Orthorhombic Nb2SnS from first principles

This crystal was modelled from Nb2GeS (Imm2; itself made from NbP by substitution) by replacing Ge by Sn.

Method
Structure relaxed by PBEsol in the program VASP.

Computing times, on virtual CPUs of a shared server
Method | k-points | One run
PBEsol (VASP) | 12×12×12 | 4.9 min on 1 CPU
revTPSS (VASP) | 12×12×12 | 3.8 min on 6 CPUs
One run is the wall time to compute the 4-atom cell from scratch, at fixed geometry with those k-points, plus any analysis of its bands, orbitals and charges, which differs between methods.

The density of states is a broadened average over interpolated bands, and can be 20% or more from the value at the Fermi level itself. The formation energy's elemental references include the S8 molecule. The Fermi velocity is from interpolated bands, which at times puts it 10 to 20% too low.

Properties
Property | PBEsol
Formation energy (eV/atom) | −0.485
Volume per atom (Å³) | 17.97
Density of states at E_F (states/eV per atom) | 0.42
Mean Fermi velocity (10⁵ m/s) | 3.4

It has no band gap in PBEsol, and the states at the Fermi level are mainly Nb d. The machine-learned potential SevenNet-0 has no result, as it relaxes the crystal to another structure.

Structure
The crystal is orthorhombic (Imm2). Its primitive cell in POSCAR format:
Nb2SnS
1.0
0 -3.356 0
-3.5439 0 0
1.772 -1.678 -6.045
S Sn Nb
1 1 2
Direct
0.082 0.918 0.836
0.3368 0.1632 0.3263
0.5163 0.4837 0.9673
0.7301 0.7699 0.5398